Hf5TiN5 (C2/m)

The starting structure is a calculated one from the Alexandria database (agm003672632).

The geometry is from r2SCAN (our DFT code, 500 eV cutoff) under symmetry constraints. Single-point runs followed with the hybrid HSE06 (our DFT code). Values from PBEsol (our DFT code) and the machine-learned potential PET-OMAD-S follow a separate relaxation.

Computing times, on virtual CPUs of a shared AMD EPYC server
Method | k-points | One run
r2SCAN (our DFT code) | 8×8×6 | 2.3 min on 1 CPU
r2SCAN (VASP) | 8×8×6 | not given
PBEsol (our DFT code) | 8×8×6 | 84 s on 1 CPU
SCAN+rVV10 (VASP) | 8×8×6 | not given
r2SCAN+SOC (our DFT code) | 8×8×6 | 91 s on 4 CPUs
HSE06 (our DFT code) | 8×8×6 | 61 s on 12 CPUs
HSEsol (our DFT code) | 8×8×6 | 61 s on 12 CPUs
PET-OMAD-S | n/a | under 1 s on 1 CPU
PBEsol+DMFT (w2dynamics) | 8×8×6 | not given
One run is the wall time to compute the 11-atom cell from scratch, at fixed geometry with those k-points, plus any analysis of its bands, orbitals and charges, which differs between methods. DMFT's k-points and times are for primitive cells, which can have fewer atoms, and one run covers its bands and all the iterations of its loop.

HSE06 tends to make a metal's bands too wide and its moments too large, so a GGA is often nearer to measurement. The density of states is a broadened average over interpolated bands, and can be 20% or more from the value at the Fermi level itself.

Property | r2SCAN | HSE06 | PBEsol | PET-OMAD-S
Formation energy (eV/atom) | −1.723 | n/a | −1.719 | −1.779
Volume per atom (Å³) | 12.25 | n/a | 12.04 | 12.01
Bulk modulus (GPa) | n/a | n/a | 250 | 226
Density of states within 0.4 eV of E_F (states/eV per atom) | 0.38 | 0.32 | 0.39 | n/a
Shear modulus (GPa) | n/a | n/a | 138 | 128
Debye temperature from elasticity (K) | n/a | n/a | 476 | 459
Highest phonon at Γ (cm⁻¹) | n/a | n/a | 580 | 576

It has no band gap in r2SCAN, and the states at the Fermi level are mainly Hf d and Ti d. It has none in HSE06 or HSEsol either. Dynamical mean-field theory (PBEsol+DMFT in w2dynamics; U = 4.6 eV and J = 0.57 eV on Ti d; a static U of 6 eV on N p) describes the paramagnet at 600 K. Such results depend on U and J, and some true Mott insulators stay metals. The paramagnet is a Fermi liquid. It has a mass enhancement of 1.1 and no large unscreened d moment.

At 0 K, PBEsol finds no imaginary vibration at the zone centre.

The crystal is monoclinic (C2/m). Its primitive cell in fractional coordinates:
a, b, c = 5.477, 5.477, 6.309 Å; α, β, γ = 107.06°, 107.06°, 48.79°
N 0.5 0.5 0.5
N 0.1644 0.1644 0.8281
N 0.8356 0.8356 0.1719
N 0.1677 0.1677 0.3388
N 0.8323 0.8323 0.6612
Ti 0 0 0.5
Hf 0 0 0
Hf 0.3313 0.3313 0.17
Hf 0.6687 0.6687 0.83
Hf 0.3319 0.3319 0.6634
Hf 0.6681 0.6681 0.3366